Tetragonal MgLaAl2 from first principles

MgLaAl2 was built from MgLaSn2 (P4/mmm) by replacing Sn by Al.

How was it computed?
The geometry is from r2SCAN (our DFT code, 500 eV cutoff) under symmetry constraints. Values from the hybrid HSE06 (our DFT code), PBEsol (our DFT code) and the machine-learned potential MACE-MPA-0 follow a separate relaxation.

Computing times, on virtual CPUs of a shared AMD EPYC server
Method | k-points | One run
r2SCAN (our DFT code) | 9×9×9 | 24 s on 1 CPU
r2SCAN (VASP) | 9×9×9 | not given
PBEsol (our DFT code) | 9×9×9 | 17 s on 1 CPU
SCAN (VASP) | 9×9×9 | not given
HSE06 (our DFT code) | 7×7×7 | 43 s on 2 CPUs
MACE-MPA-0 | n/a | under 1 s on 1 CPU
One run is the wall time to compute the 4-atom cell from scratch, at fixed geometry with those k-points, plus any analysis of its bands, orbitals and charges, which differs between methods.

A machine-learned potential finds that this structure, once disturbed, distorts and gains at least 14 meV per atom. The Fermi velocity is from interpolated bands, which at times puts it 10 to 20% too low. HSE06 tends to make a metal's bands too wide and its moments too large, so a GGA is often nearer to measurement. The density of states is a broadened average over interpolated bands, and can be 20% or more from the value at the Fermi level itself.

What does the calculation predict?
Property | r2SCAN | HSE06 | PBEsol | MACE-MPA-0
Formation energy (eV/atom) | −0.247 | −0.305 | −0.241 | −0.241
Volume per atom (Å³) | 23.70 | 23.64 | 23.02 | 23.55
Bulk modulus (GPa) | n/a | 56 | 57 | 55
Density of states at E_F (states/eV per atom) | 0.38 | 0.30 | 0.47 | n/a
Shear modulus (GPa) | n/a | 46 | 42 | 42
Debye temperature from elasticity (K) | n/a | 397 | 380 | 381
Highest phonon at Γ (cm⁻¹) | 232 | 233 | 234 | 226
Mean Fermi velocity (10⁵ m/s) | 6.0 | 7.4 | 4.9 | n/a

It has no band gap in r2SCAN, and the states at the Fermi level are mainly Al p and La d. It has none in HSE06 either.

What is known of its stability?
At 0 K, r2SCAN finds no imaginary vibration at the zone centre, though MACE-MPA-0 finds it unstable, with imaginary vibration in a supercell of 64 atoms (down to 96i cm⁻¹).

Where are the atoms?
The crystal is tetragonal (P4/mmm). Its primitive cell in POSCAR format:
MgLaAl2
1.0
4.5819 0 0
0 4.5819 0
0 0 4.5161
Mg Al La
1 2 1
Direct
0.5 0.5 0
0 0.5 0.5
0.5 0 0.5
0 0 0